Relaxed structures: Sn9Si7

Hydrostatic pressure was applied to Sn9Si7. The atoms and the lattice relaxed at each pressure.

Sn9Si7 (P3m1), at 2 GPa, relaxed in r2SCAN (VASP):
{"group": "P3m1", "cell": {"a": 4.225, "c": 28.124}, "sites": [["Si", "1a", 0, 0, 0.0588], ["Si", "1a", 0, 0, 0.204], ["Si", "1a", 0, 0, 0.2869], ["Si", "1a", 0, 0, 0.5498], ["Si", "1a", 0, 0, 0.6947], ["Si", "1b", "1/3", "2/3", 0.182], ["Si", "1b", "1/3", "2/3", 0.5715], ["Sn", "1a", 0, 0, 0.4585], ["Sn", "1a", 0, 0, 0.7855], ["Sn", "1a", 0, 0, 0.968], ["Sn", "1b", "1/3", "2/3", 0.0894], ["Sn", "1b", "1/3", "2/3", 0.6642], ["Sn", "1c", "2/3", "1/3", 0.3169], ["Sn", "1c", "2/3", "1/3", 0.4163], ["Sn", "1c", "2/3", "1/3", 0.8277], ["Sn", "1c", "2/3", "1/3", 0.9259]]}

Sn9Si7 (P3m1), at 2 GPa, relaxed in PBEsol (Quantum ESPRESSO):
{"group": "P3m1", "cell": {"a": 4.197, "c": 28.018}, "sites": [["Si", "1a", 0, 0, 0.0596], ["Si", "1a", 0, 0, 0.2032], ["Si", "1a", 0, 0, 0.2862], ["Si", "1a", 0, 0, 0.5508], ["Si", "1a", 0, 0, 0.6941], ["Si", "1b", "1/3", "2/3", 0.1827], ["Si", "1b", "1/3", "2/3", 0.571], ["Sn", "1a", 0, 0, 0.4594], ["Sn", "1a", 0, 0, 0.785], ["Sn", "1a", 0, 0, 0.9689], ["Sn", "1b", "1/3", "2/3", 0.0902], ["Sn", "1b", "1/3", "2/3", 0.6636], ["Sn", "1c", "2/3", "1/3", 0.3161], ["Sn", "1c", "2/3", "1/3", 0.4154], ["Sn", "1c", "2/3", "1/3", 0.8279], ["Sn", "1c", "2/3", "1/3", 0.9259]]}

Sn9Si7 (P3m1), at 4 GPa, relaxed in r2SCAN (VASP):
{"group": "P3m1", "cell": {"a": 4.181, "c": 27.9}, "sites": [["Si", "1a", 0, 0, 0.0592], ["Si", "1a", 0, 0, 0.2037], ["Si", "1a", 0, 0, 0.2867], ["Si", "1a", 0, 0, 0.5501], ["Si", "1a", 0, 0, 0.6944], ["Si", "1b", "1/3", "2/3", 0.1824], ["Si", "1b", "1/3", "2/3", 0.5711], ["Sn", "1a", 0, 0, 0.4589], ["Sn", "1a", 0, 0, 0.7851], ["Sn", "1a", 0, 0, 0.9685], ["Sn", "1b", "1/3", "2/3", 0.0899], ["Sn", "1b", "1/3", "2/3", 0.6637], ["Sn", "1c", "2/3", "1/3", 0.3168], ["Sn", "1c", "2/3", "1/3", 0.4159], ["Sn", "1c", "2/3", "1/3", 0.8279], ["Sn", "1c", "2/3", "1/3", 0.9258]]}

Sn9Si7 (P3m1), at 4 GPa, relaxed in PBEsol (Quantum ESPRESSO):
{"group": "P3m1", "cell": {"a": 4.153, "c": 27.789}, "sites": [["Si", "1a", 0, 0, 0.06], ["Si", "1a", 0, 0, 0.2029], ["Si", "1a", 0, 0, 0.2861], ["Si", "1a", 0, 0, 0.5512], ["Si", "1a", 0, 0, 0.6937], ["Si", "1b", "1/3", "2/3", 0.1832], ["Si", "1b", "1/3", "2/3", 0.5706], ["Sn", "1a", 0, 0, 0.4598], ["Sn", "1a", 0, 0, 0.7845], ["Sn", "1a", 0, 0, 0.9693], ["Sn", "1b", "1/3", "2/3", 0.0907], ["Sn", "1b", "1/3", "2/3", 0.6631], ["Sn", "1c", "2/3", "1/3", 0.316], ["Sn", "1c", "2/3", "1/3", 0.415], ["Sn", "1c", "2/3", "1/3", 0.828], ["Sn", "1c", "2/3", "1/3", 0.9258]]}

Sn9Si7 (P3m1), at 6 GPa, relaxed in r2SCAN (VASP):
{"group": "P3m1", "cell": {"a": 4.142, "c": 27.705}, "sites": [["Si", "1a", 0, 0, 0.0595], ["Si", "1a", 0, 0, 0.2035], ["Si", "1a", 0, 0, 0.2866], ["Si", "1a", 0, 0, 0.5505], ["Si", "1a", 0, 0, 0.6941], ["Si", "1b", "1/3", "2/3", 0.1827], ["Si", "1b", "1/3", "2/3", 0.5709], ["Sn", "1a", 0, 0, 0.4593], ["Sn", "1a", 0, 0, 0.7847], ["Sn", "1a", 0, 0, 0.9689], ["Sn", "1b", "1/3", "2/3", 0.0902], ["Sn", "1b", "1/3", "2/3", 0.6634], ["Sn", "1c", "2/3", "1/3", 0.3166], ["Sn", "1c", "2/3", "1/3", 0.4155], ["Sn", "1c", "2/3", "1/3", 0.828], ["Sn", "1c", "2/3", "1/3", 0.9256]]}

Sn9Si7 (P3m1), at 6 GPa, relaxed in PBEsol (Quantum ESPRESSO):
{"group": "P3m1", "cell": {"a": 4.114, "c": 27.583}, "sites": [["Si", "1a", 0, 0, 0.0604], ["Si", "1a", 0, 0, 0.2027], ["Si", "1a", 0, 0, 0.286], ["Si", "1a", 0, 0, 0.5515], ["Si", "1a", 0, 0, 0.6934], ["Si", "1b", "1/3", "2/3", 0.1837], ["Si", "1b", "1/3", "2/3", 0.5701], ["Sn", "1a", 0, 0, 0.4601], ["Sn", "1a", 0, 0, 0.784], ["Sn", "1a", 0, 0, 0.9698], ["Sn", "1b", "1/3", "2/3", 0.0912], ["Sn", "1b", "1/3", "2/3", 0.6627], ["Sn", "1c", "2/3", "1/3", 0.316], ["Sn", "1c", "2/3", "1/3", 0.4147], ["Sn", "1c", "2/3", "1/3", 0.8281], ["Sn", "1c", "2/3", "1/3", 0.9257]]}
